Relaxed structures: CsHgF

In CsHgF, every Cs atom was replaced by K or Rb. Each began in the structure of CsHgF, and the atoms and the lattice relaxed within its symmetry.

CsHgF (P4/nmm), relaxed in PBEsol (VASP):
{"group": "P4/nmm", "origin": 2, "cell": {"a": 4.141, "c": 9.817}, "sites": [["Cs", "2c", 0.25, 0.25, 0.8435], ["F", "2c", 0.25, 0.25, 0.1387], ["Hg", "2c", 0.25, 0.25, 0.4383]]}

CsHgF (P4/nmm), relaxed in SCAN (VASP):
{"group": "P4/nmm", "origin": 2, "cell": {"a": 4.181, "c": 9.982}, "sites": [["Cs", "2c", 0.25, 0.25, 0.8448], ["F", "2c", 0.25, 0.25, 0.1362], ["Hg", "2c", 0.25, 0.25, 0.4304]]}

CsHgF (P4/nmm), relaxed in HSE06 (VASP) (doubtful: it relaxed to a cell whose proportions differ from the given one's by over 8%):
{"group": "P4/nmm", "origin": 2, "cell": {"a": 4.193, "c": 11.308}, "sites": [["Cs", "2c", 0.25, 0.25, 0.8623], ["F", "2c", 0.25, 0.25, 0.1218], ["Hg", "2c", 0.25, 0.25, 0.4192]]}

CsHgF (P4/nmm), relaxed in PBEsol+D3 (SIESTA):
{"group": "P4/nmm", "origin": 2, "cell": {"a": 4.016, "c": 9.343}, "sites": [["Cs", "2c", 0.25, 0.25, 0.8366], ["F", "2c", 0.25, 0.25, 0.1455], ["Hg", "2c", 0.25, 0.25, 0.4448]]}

KHgF (P4/nmm), relaxed in PBEsol (VASP):
{"group": "P4/nmm", "origin": 2, "cell": {"a": 3.67, "c": 10.457}, "sites": [["F", "2c", 0.25, 0.25, 0.122], ["Hg", "2c", 0.25, 0.25, 0.409], ["K", "2c", 0.25, 0.25, 0.8698]]}

KHgF (P4/nmm), relaxed in SCAN (VASP):
{"group": "P4/nmm", "origin": 2, "cell": {"a": 3.666, "c": 10.676}, "sites": [["F", "2c", 0.25, 0.25, 0.1178], ["Hg", "2c", 0.25, 0.25, 0.3989], ["K", "2c", 0.25, 0.25, 0.872]]}

KHgF (P4/nmm), relaxed in HSE06 (VASP) (doubtful: it relaxed to a cell whose proportions differ from the given one's by over 8%):
{"group": "P4/nmm", "origin": 2, "cell": {"a": 3.719, "c": 11.796}, "sites": [["F", "2c", 0.25, 0.25, 0.1113], ["Hg", "2c", 0.25, 0.25, 0.4025], ["K", "2c", 0.25, 0.25, 0.8846]]}

RbHgF (P4/nmm), relaxed in PBEsol (VASP):
{"group": "P4/nmm", "origin": 2, "cell": {"a": 3.927, "c": 9.811}, "sites": [["F", "2c", 0.25, 0.25, 0.1342], ["Hg", "2c", 0.25, 0.25, 0.4297], ["Rb", "2c", 0.25, 0.25, 0.8535]]}

RbHgF (P4/nmm), relaxed in SCAN (VASP):
{"group": "P4/nmm", "origin": 2, "cell": {"a": 3.911, "c": 10.24}, "sites": [["F", "2c", 0.25, 0.25, 0.1272], ["Hg", "2c", 0.25, 0.25, 0.4151], ["Rb", "2c", 0.25, 0.25, 0.8584]]}

RbHgF (P4/nmm), relaxed in HSE06 (VASP) (doubtful: it relaxed to a cell whose proportions differ from the given one's by over 8%):
{"group": "P4/nmm", "origin": 2, "cell": {"a": 3.936, "c": 11.639}, "sites": [["F", "2c", 0.25, 0.25, 0.1162], ["Hg", "2c", 0.25, 0.25, 0.4085], ["Rb", "2c", 0.25, 0.25, 0.8757]]}

RbHgF (P4/nmm), relaxed in PBEsol+D3 (SIESTA) (doubtful: it relaxed to a cell whose proportions differ from the given one's by over 8%):
{"group": "P4/nmm", "origin": 2, "cell": {"a": 3.854, "c": 9.13}, "sites": [["F", "2c", 0.25, 0.25, 0.1413], ["Hg", "2c", 0.25, 0.25, 0.4373], ["Rb", "2c", 0.25, 0.25, 0.8429]]}

RbHgF (P4/nmm), held on the lattice of CsHgF, relaxed in r2SCAN (VASP):
{"group": "P4/nmm", "origin": 2, "cell": {"a": 4.195, "c": 10.075}, "sites": [["F", "2c", 0.25, 0.25, 0.1296], ["Hg", "2c", 0.25, 0.25, 0.423], ["Rb", "2c", 0.25, 0.25, 0.859]]}

RbHgF (P4/nmm), held on the lattice of CsHgF, relaxed in PBEsol (VASP):
{"group": "P4/nmm", "origin": 2, "cell": {"a": 4.141, "c": 9.818}, "sites": [["F", "2c", 0.25, 0.25, 0.1341], ["Hg", "2c", 0.25, 0.25, 0.435], ["Rb", "2c", 0.25, 0.25, 0.8564]]}

RbHgF (P4/nmm), held on the lattice of CsHgF, relaxed in SCAN (VASP):
{"group": "P4/nmm", "origin": 2, "cell": {"a": 4.18, "c": 9.981}, "sites": [["F", "2c", 0.25, 0.25, 0.1301], ["Hg", "2c", 0.25, 0.25, 0.423], ["Rb", "2c", 0.25, 0.25, 0.8578]]}

RbHgF (P4/nmm), held on the lattice of CsHgF, relaxed in HSE06 (VASP) (doubtful: it relaxed to a cell whose proportions differ from the given one's by over 8%):
{"group": "P4/nmm", "origin": 2, "cell": {"a": 4.191, "c": 11.344}, "sites": [["F", "2c", 0.25, 0.25, 0.116], ["Hg", "2c", 0.25, 0.25, 0.4125], ["Rb", "2c", 0.25, 0.25, 0.8765]]}

RbHgF (P4/nmm), held on the lattice of CsHgF, relaxed in PBEsol+D3 (SIESTA):
{"group": "P4/nmm", "origin": 2, "cell": {"a": 4.016, "c": 9.338}, "sites": [["F", "2c", 0.25, 0.25, 0.1441], ["Hg", "2c", 0.25, 0.25, 0.4434], ["Rb", "2c", 0.25, 0.25, 0.8452]]}
